Relaxed structures: Cd5Sn3

In Cd5Sn3, every Cd atom was replaced by Mg, Hg or Pb. Each began in the structure of Cd5Sn3, and the atoms and the lattice relaxed within its symmetry.

Cd5Sn3 (P4/mmm), relaxed in HSE06 (our DFT code):
{"group": "P4/mmm", "cell": {"a": 3.253, "c": 18.51}, "sites": [["Cd", "1a", 0, 0, 0], ["Cd", "2g", 0, 0, 0.2567], ["Cd", "2h", 0.5, 0.5, 0.3703], ["Sn", "1b", 0, 0, 0.5], ["Sn", "2h", 0.5, 0.5, 0.1278]]}

Cd5Sn3 (P4/mmm), relaxed in HSEsol (our DFT code):
{"group": "P4/mmm", "cell": {"a": 3.205, "c": 18.227}, "sites": [["Cd", "1a", 0, 0, 0], ["Cd", "2g", 0, 0, 0.2577], ["Cd", "2h", 0.5, 0.5, 0.3698], ["Sn", "1b", 0, 0, 0.5], ["Sn", "2h", 0.5, 0.5, 0.1283]]}

Cd5Sn3 (P4/mmm), relaxed in rev-vdW-DF2 (CP2K):
{"group": "P4/mmm", "cell": {"a": 3.322, "c": 18.418}, "sites": [["Cd", "1a", 0, 0, 0], ["Cd", "2g", 0, 0, 0.259], ["Cd", "2h", 0.5, 0.5, 0.3698], ["Sn", "1b", 0, 0, 0.5], ["Sn", "2h", 0.5, 0.5, 0.1285]]}

Mg5Sn3 (P4/mmm), relaxed in PBEsol (our DFT code):
{"group": "P4/mmm", "cell": {"a": 3.269, "c": 17.34}, "sites": [["Mg", "1a", 0, 0, 0], ["Mg", "2g", 0, 0, 0.2484], ["Mg", "2h", 0.5, 0.5, 0.3753], ["Sn", "1b", 0, 0, 0.5], ["Sn", "2h", 0.5, 0.5, 0.1239]]}

Mg5Sn3 (P4/mmm), relaxed in HSEsol (our DFT code):
{"group": "P4/mmm", "cell": {"a": 3.262, "c": 17.38}, "sites": [["Mg", "1a", 0, 0, 0], ["Mg", "2g", 0, 0, 0.2479], ["Mg", "2h", 0.5, 0.5, 0.3759], ["Sn", "1b", 0, 0, 0.5], ["Sn", "2h", 0.5, 0.5, 0.1215]]}

Hg5Sn3 (P4/mmm), unstable to distortion according to a learned potential, relaxed in PBEsol (our DFT code):
{"group": "P4/mmm", "cell": {"a": 3.336, "c": 17.317}, "sites": [["Hg", "1a", 0, 0, 0], ["Hg", "2g", 0, 0, 0.2551], ["Hg", "2h", 0.5, 0.5, 0.3734], ["Sn", "1b", 0, 0, 0.5], ["Sn", "2h", 0.5, 0.5, 0.1271]]}

Pb5Sn3 (P4/mmm), relaxed in PBEsol (our DFT code):
{"group": "P4/mmm", "cell": {"a": 3.447, "c": 19.343}, "sites": [["Pb", "1a", 0, 0, 0], ["Pb", "2g", 0, 0, 0.2463], ["Pb", "2h", 0.5, 0.5, 0.3778], ["Sn", "1b", 0, 0, 0.5], ["Sn", "2h", 0.5, 0.5, 0.1232]]}

Pb5Sn3 (P4/mmm), relaxed in HSE06 (our DFT code):
{"group": "P4/mmm", "cell": {"a": 3.48, "c": 19.557}, "sites": [["Pb", "1a", 0, 0, 0], ["Pb", "2g", 0, 0, 0.2458], ["Pb", "2h", 0.5, 0.5, 0.3779], ["Sn", "1b", 0, 0, 0.5], ["Sn", "2h", 0.5, 0.5, 0.1238]]}

Pb5Sn3 (P4/mmm), relaxed in HSEsol (our DFT code):
{"group": "P4/mmm", "cell": {"a": 3.438, "c": 19.314}, "sites": [["Pb", "1a", 0, 0, 0], ["Pb", "2g", 0, 0, 0.246], ["Pb", "2h", 0.5, 0.5, 0.3777], ["Sn", "1b", 0, 0, 0.5], ["Sn", "2h", 0.5, 0.5, 0.1238]]}

Pb5Sn3 (P4/mmm), relaxed in rev-vdW-DF2 (CP2K):
{"group": "P4/mmm", "cell": {"a": 3.593, "c": 19.931}, "sites": [["Pb", "1a", 0, 0, 0], ["Pb", "2g", 0, 0, 0.2465], ["Pb", "2h", 0.5, 0.5, 0.3778], ["Sn", "1b", 0, 0, 0.5], ["Sn", "2h", 0.5, 0.5, 0.1228]]}

Mg5Sn3 (P4/mmm), held on the lattice of Cd5Sn3, relaxed in r2SCAN (our DFT code):
{"group": "P4/mmm", "cell": {"a": 3.257, "c": 18.169}, "sites": [["Mg", "1a", 0, 0, 0], ["Mg", "2g", 0, 0, 0.2473], ["Mg", "2h", 0.5, 0.5, 0.3756], ["Sn", "1b", 0, 0, 0.5], ["Sn", "2h", 0.5, 0.5, 0.1231]]}

Mg5Sn3 (P4/mmm), held on the lattice of Cd5Sn3, relaxed in PBEsol (our DFT code):
{"group": "P4/mmm", "cell": {"a": 3.226, "c": 17.922}, "sites": [["Mg", "1a", 0, 0, 0], ["Mg", "2g", 0, 0, 0.2482], ["Mg", "2h", 0.5, 0.5, 0.3754], ["Sn", "1b", 0, 0, 0.5], ["Sn", "2h", 0.5, 0.5, 0.1235]]}

Mg5Sn3 (P4/mmm), held on the lattice of Cd5Sn3, relaxed in HSEsol (our DFT code):
{"group": "P4/mmm", "cell": {"a": 3.207, "c": 18.23}, "sites": [["Mg", "1a", 0, 0, 0], ["Mg", "2g", 0, 0, 0.2473], ["Mg", "2h", 0.5, 0.5, 0.3718], ["Sn", "1b", 0, 0, 0.5], ["Sn", "2h", 0.5, 0.5, 0.122]]}
